B6N5P (Pmm2)

The starting structure is that of BN (F-43m), with 1/6 of the N replaced by P in one ordered arrangement.

Method
Structure relaxed by r2SCAN in the program VASP. Also run on that structure: the hybrid HSE06 (VASP). Relaxed separately: PBEsol (VASP).

Computing times, on virtual CPUs of a shared Intel Xeon server
Method | k-points | One run
r2SCAN (VASP) | 12×4×8 | not given
r2SCAN (GPAW) | 12×4×8 | 4.8 min on 8 CPUs
PBEsol (VASP) | 12×4×8 | not given
SCAN (VASP) | 12×4×8 | not given
MS0 (VASP) | 12×4×8 | not given
HSE06 (VASP) | 12×4×8 | not given
One run is the wall time to compute the 12-atom cell from scratch, at fixed geometry with those k-points, plus any analysis of its bands, orbitals and charges, which differs between methods. HSE06 (VASP) takes its exact exchange from every second k-point along each axis.

The formation energy's elemental references include orthorhombic P. The thermal expansion is from quasi-harmonic theory to first order, for the perfect crystal. Against 85 measured crystals, PBEsol's mean coefficient was typically 8% off in insulators and 12% in metals, mostly too low, and one time in ten a quarter off or more. The phonons were computed in supercells, with k-meshes of their own and a smearing of 0.3 eV.

Properties
Property | r2SCAN | HSE06 | PBEsol
Band gap (eV) | 0.66 | 1.34 | 0.05
Formation energy (eV/atom) | −0.898 | n/a | −0.934
Volume per atom (Å³) | 6.78 | n/a | 6.73
Mean linear thermal expansion coefficient at 300 K (10⁻⁶/K) | n/a | n/a | 2.10

In r2SCAN the gap is direct; the valence edge is mainly B p and P p; the conduction edge is mainly B p and N s. The tight-binding model GFN1-xTB disagrees on the band gap, giving 3.00 eV.

Stability
At 0 K, PBEsol finds no imaginary vibration at the zone centre.

Structure
The crystal is orthorhombic (Pmm2). Its primitive cell in POSCAR format:
B6N5P
1.0
2.668 0 0
0 8.0905 0
0 0 3.7693
B N P
6 5 1
Direct
0 0 0.995
0.5 0.1586 0.4907
0 0.305 0.9829
0.5 0.5 0.5708
0 0.695 0.9829
0.5 0.8414 0.4907
0 0.1552 0.2441
0.5 0.3141 0.7506
0.5 0.6859 0.7506
0 0.8448 0.2441
0.5 0 0.7434
0 0.5 0.254